Relaxed structures: Ge5Si2

One point defect at a time was put into Ge5Si2: Ge vacancy (site 3 of 6); Ge vacancy (site 5 of 6); Ge vacancy (site 6 of 6). The perfect cell has 28 atoms. Its lattice was held, and the atoms relaxed.

Ge5Si2 (Imm2), relaxed in r2SCAN:
{"group": "Imm2", "cell": {"a": 3.964, "b": 27.711, "c": 5.593}, "sites": [["Ge", "2a", 0, 0, 0.0064], ["Ge", "2b", 0, 0.5, 0.25], ["Ge", "4d", 0, 0.1413, 0.995], ["Ge", "4d", 0, 0.2135, 0.2507], ["Ge", "4d", 0, 0.2869, 0.0056], ["Ge", "4d", 0, 0.4277, 0.9951], ["Si", "4d", 0, 0.0714, 0.25], ["Si", "4d", 0, 0.3579, 0.2504]]}

Ge5Si2 (Imm2), relaxed in PBEsol:
{"group": "Imm2", "cell": {"a": 3.963, "b": 27.692, "c": 5.588}, "sites": [["Ge", "2a", 0, 0, 0.0064], ["Ge", "2b", 0, 0.5, 0.25], ["Ge", "4d", 0, 0.1412, 0.9948], ["Ge", "4d", 0, 0.2134, 0.2508], ["Ge", "4d", 0, 0.2869, 0.0058], ["Ge", "4d", 0, 0.4277, 0.9948], ["Si", "4d", 0, 0.0714, 0.2501], ["Si", "4d", 0, 0.358, 0.2505]]}

A neutral Ge vacancy (site 5 of 6) in Ge5Si2 (Imm2), 28-atom cell, relaxed in r2SCAN:
27
Lattice="-3.9636 0 -5.5932 -3.9636 0 5.5932 -1.9818 13.8553 -2.7966" pbc="T T T"
Ge -3.984 11.524 -5.452
Ge -5.749 8.089 -4.392
Si -5.949 4.031 -4.22
Si -6.013 11.771 -4.07
Ge -5.899 6.076 -2.943
Ge -2.005 1.975 -2.778
Ge -5.95 2.066 -2.786
Ge -5.969 13.825 -2.805
Ge -6.055 9.812 -2.632
Ge -1.919 9.827 -2.638
Ge -7.934 6.415 -1.521
Si -3.984 1.981 -1.37
Ge -3.976 5.985 -1.43
Si -3.986 9.91 -1.397
Ge -7.946 13.684 -1.306
Si -7.958 9.167 -1.011
Ge -7.938 4.192 -0.06
Ge -3.978 3.966 0.004
Ge -3.975 7.988 0.008
Ge -3.98 11.831 0.068
Ge -6.158 8.068 1.214
Ge -1.996 0.006 1.449
Si -5.967 3.979 1.381
Si -5.917 11.806 1.519
Ge -6.008 6.041 2.661
Si -3.971 2.092 4.209
Ge -3.972 0.036 5.576

A neutral Ge vacancy (site 5 of 6) in Ge5Si2 (Imm2), 28-atom cell, relaxed in PBEsol:
27
Lattice="-3.9633 0 -5.5876 -3.9633 0 5.5876 -1.9817 13.8462 -2.7938" pbc="T T T"
Ge -3.983 11.486 -5.446
Ge -5.719 8.11 -4.415
Si -5.946 4.036 -4.222
Si -6.017 11.749 -4.057
Ge -5.9 6.092 -2.959
Ge -2.004 1.971 -2.785
Ge -5.95 2.071 -2.789
Ge -5.969 13.814 -2.805
Ge -6.081 9.796 -2.605
Ge -1.888 9.812 -2.611
Ge -7.936 6.429 -1.512
Si -3.983 1.98 -1.374
Ge -3.976 5.993 -1.436
Si -3.984 9.91 -1.406
Ge -7.946 13.655 -1.3
Si -7.952 9.076 -0.905
Ge -7.937 4.201 -0.077
Ge -3.979 3.969 -0.006
Ge -3.975 7.994 0.012
Ge -3.98 11.822 0.07
Ge -6.191 8.093 1.181
Ge -1.994 0.007 1.444
Si -5.971 3.98 1.375
Si -5.912 11.786 1.527
Ge -6.009 6.057 2.636
Si -3.971 2.096 4.202
Ge -3.97 0.036 5.564

A neutral Ge vacancy (site 6 of 6) in Ge5Si2 (Imm2), 28-atom cell, relaxed in r2SCAN:
27
Lattice="-3.9636 0 -5.5932 -3.9636 0 5.5932 -1.9818 13.8553 -2.7966" pbc="T T T"
Ge -3.98 3.946 -5.604
Ge -3.981 11.826 -5.592
Si -5.943 3.955 -4.204
Ge -5.948 7.925 -4.195
Si -5.944 11.845 -4.187
Ge -5.942 1.995 -2.794
Ge -5.941 5.913 -2.8
Ge -1.987 9.623 -2.781
Ge -5.945 9.906 -2.739
Si -3.959 2.008 -1.417
Ge -7.944 6.01 -1.408
Ge -3.941 6.024 -1.407
Si -7.917 9.814 -1.366
Si -3.98 9.793 -1.359
Ge -3.962 13.819 -1.408
Ge -3.958 0.003 -0.059
Ge -3.943 3.974 -0.01
Ge -3.946 11.79 0.008
Ge -7.783 7.922 0.148
Ge -4.122 7.913 0.159
Ge -5.947 0.029 1.382
Si -5.944 4.149 1.362
Si -5.947 11.686 1.389
Ge -5.941 6.325 2.643
Ge -5.95 13.767 2.725
Ge -5.946 2.113 2.779
Si -3.966 1.96 4.173

A neutral Ge vacancy (site 6 of 6) in Ge5Si2 (Imm2), 28-atom cell, relaxed in PBEsol:
27
Lattice="-3.9633 0 -5.5876 -3.9633 0 5.5876 -1.9817 13.8462 -2.7938" pbc="T T T"
Ge -3.97 11.803 -5.577
Si -5.943 3.959 -4.21
Ge -5.95 7.908 -4.247
Si -5.943 11.819 -4.17
Ge -5.945 1.996 -2.8
Ge -5.939 5.917 -2.811
Ge -1.99 9.5 -2.737
Ge -5.947 9.868 -2.739
Si -3.959 2.018 -1.411
Ge -7.966 6.034 -1.445
Ge -3.909 6.051 -1.449
Ge -3.966 13.792 -1.383
Si -4.003 9.738 -1.325
Si -7.899 9.773 -1.335
Ge -3.959 0.002 -0.069
Ge -7.945 3.97 -0.033
Ge -3.938 4.006 -0.035
Ge -3.957 11.749 0.021
Ge -7.678 7.88 0.198
Ge -4.232 7.86 0.211
Ge -5.942 0.042 1.406
Si -5.941 4.236 1.354
Si -5.948 11.612 1.437
Ge -5.934 6.529 2.533
Ge -5.95 13.731 2.721
Ge -5.942 2.165 2.763
Si -3.965 1.954 4.182
